Relaxed structures: PdNi3

In PdNi3, the spins of the Ni atoms were started parallel, alternating in sign from one plane of Ni to the next, or absent. Indices refer to the conventional cell of the ordered crystal (Imm2). On the hexagonal axes of the simpler crystal in which Ni and Pd aren't told apart, (100) is of the type {11-20}. The atoms, the lattice and the sizes of the moments relaxed in each state.

PdNi3 (Imm2), spins ferromagnetic, relaxed in PBEsol (VASP):
{"group": "Imm2", "cell": {"a": 2.574, "b": 8.279, "c": 4.35}, "sites": [["Ni", "2b", 0, 0.5, 0.3274], ["Ni", "4d", 0, 0.2441, 0.6747], ["Pd", "2a", 0, 0, 0.3232]]}

PdNi3 (Imm2), spins alternating (100) planes, relaxed in PBEsol (VASP):
{"group": "Imm2", "cell": {"a": 2.59, "b": 8.282, "c": 4.299}, "sites": [["Ni", "2b", 0, 0.5, 0.3198], ["Ni", "4d", 0, 0.2431, 0.6824], ["Pd", "2a", 0, 0, 0.3154]]}

PdNi3 (Imm2), no spin, relaxed in PBEsol (VASP):
{"group": "Imm2", "cell": {"a": 2.591, "b": 8.283, "c": 4.297}, "sites": [["Ni", "2b", 0, 0.5, 0.3194], ["Ni", "4d", 0, 0.2431, 0.6828], ["Pd", "2a", 0, 0, 0.315]]}
